Sr3NiO4 (R-3c)

This crystal was modelled from Ba3NiO4 (R-3c) by replacing Ba by Sr.

How was it computed?
The geometry is from HSE06 (our DFT code, 420 eV cutoff) under symmetry constraints. Single-point runs followed with G0W0@r2SCAN (VASP). Values from r2SCAN (our DFT code) follow a separate relaxation.

Computing times, on virtual CPUs of a shared AMD EPYC server
Method | k-points | One run
HSE06 (our DFT code) | 3×3×3 | 1.6 min on 2 CPUs
r2SCAN (our DFT code) | 4×4×4 | 2.1 min on 1 CPU
r2SCAN+rVV10 (our DFT code) | 4×4×4 | 55 s on 2 CPUs
RS-DDH (VASP) | 3×3×3 | not given
G0W0@r2SCAN (VASP) | 2×2×2 | not given
PBEsol+DMFT (w2dynamics) | 6×6×6 | not given
One run is the wall time to compute the 16-atom cell from scratch, at fixed geometry with those k-points, plus any analysis of its bands, orbitals and charges, which differs between methods. One run of RS-DDH (VASP) leaves out the run for its permittivity. Semilocal runs correct the energies, forces and stresses of HSE06 (our DFT code) for a coarse k-mesh, and a single run's time leaves them out. DMFT's k-points and times are for primitive cells, which can have fewer atoms, and one run covers its bands and all the iterations of its loop.

The G0W0@r2SCAN gap is rough, as its basis and k-mesh aren't fully converged. The HSE06 k-mesh is coarse, which can put its gap about 0.05 eV off. Bulk Sr3NiO4 was computed with parallel spins. At its relaxed geometry under PBEsol, one antiparallel start ends within 15 meV per magnetic atom, so the true order is left open. That test may not hold for HSE06, which finds much larger moments.

Where are the atoms?
The crystal is trigonal (R-3c). Its primitive cell in POSCAR format:
Sr3NiO4
1.0
3.7312 2.1542 5.1441
-3.7312 2.1542 5.1441
0 -4.3084 5.1441
O Ni Sr
8 2 6
Direct
0 0 0
0.5 0.5 0.5
0.007 0.493 0.25
0.993 0.507 0.75
0.25 0.007 0.493
0.75 0.993 0.507
0.493 0.25 0.007
0.507 0.75 0.993
0.25 0.25 0.25
0.75 0.75 0.75
0.6666 0.8334 0.25
0.3334 0.1666 0.75
0.25 0.6666 0.8334
0.75 0.3334 0.1666
0.8334 0.25 0.6666
0.1666 0.75 0.3334

What is known of its stability?
At 0 K, HSE06 finds it unstable, with imaginary vibration at the zone centre (down to 451i cm⁻¹), though PBEsol in our DFT code finds no imaginary vibration at the zone centre.

What does the calculation predict?
Band gap (eV): HSE06 gives 3.59, G0W0@r2SCAN gives 2.96, r2SCAN gives 1.19
Formation energy (eV/atom): HSE06 gives −2.355, r2SCAN gives −2.457
Spin moment per atom (μB): HSE06 gives 0.25, r2SCAN gives 0.25
Volume per atom (Å³): HSE06 gives 15.51, r2SCAN gives 15.45

Dynamical mean-field theory (PBEsol+DMFT in w2dynamics; U = 8.9 eV and J = 0.93 eV on Ni d; a static U of 8 eV on O p) describes the paramagnet at 600 K. Such results depend on U and J, and a gap is typically 0.6 eV off. The paramagnet is an insulator, whose states are 41% Ni d just below the gap and 68% just above. It has a gap of about 3.4 eV and unscreened d moments of up to 1.9 μB.